Relaxed structures: CdSe

In CdSe, every Cd atom was replaced by Zn, Hg or Pb. Each began in the structure of CdSe, and the atoms and the lattice relaxed within its symmetry.

CdSe (P63mc), relaxed in rVV10 (Quantum ESPRESSO):
{"group": "P6_3mc", "cell": {"a": 4.372, "c": 7.162}, "sites": [["Cd", "2b", "1/3", "2/3", 0.0006], ["Se", "2b", "1/3", "2/3", 0.3753]]}

ZnSe (P63mc), relaxed in rVV10 (Quantum ESPRESSO):
{"group": "P6_3mc", "cell": {"a": 4.06, "c": 6.683}, "sites": [["Se", "2b", "1/3", "2/3", 0.3747], ["Zn", "2b", "1/3", "2/3", 0.0011]]}

HgSe (P63mc), relaxed in rVV10 (Quantum ESPRESSO):
{"group": "P6_3mc", "cell": {"a": 4.44, "c": 7.284}, "sites": [["Hg", "2b", "1/3", "2/3", 0.0006], ["Se", "2b", "1/3", "2/3", 0.3752]]}

PbSe (P63/mmc), relaxed in r2SCAN (VASP):
{"group": "P6_3/mmc", "cell": {"a": 5.176, "c": 6.212}, "sites": [["Pb", "2d", "1/3", "2/3", 0.75], ["Se", "2c", "1/3", "2/3", 0.25]]}

PbSe (P63/mmc), relaxed in rVV10 (Quantum ESPRESSO):
{"group": "P6_3/mmc", "cell": {"a": 5.204, "c": 6.289}, "sites": [["Pb", "2d", "1/3", "2/3", 0.75], ["Se", "2c", "1/3", "2/3", 0.25]]}

HgSe (P63mc), held on the lattice of CdSe, relaxed in r2SCAN (VASP):
{"group": "P6_3mc", "cell": {"a": 4.343, "c": 7.083}, "sites": [["Hg", "2b", "1/3", "2/3", 0.9999], ["Se", "2b", "1/3", "2/3", 0.376]]}

HgSe (P63mc), held on the lattice of CdSe, relaxed in rVV10 (Quantum ESPRESSO):
{"group": "P6_3mc", "cell": {"a": 4.372, "c": 7.162}, "sites": [["Hg", "2b", "1/3", "2/3", 0.0006], ["Se", "2b", "1/3", "2/3", 0.3753]]}
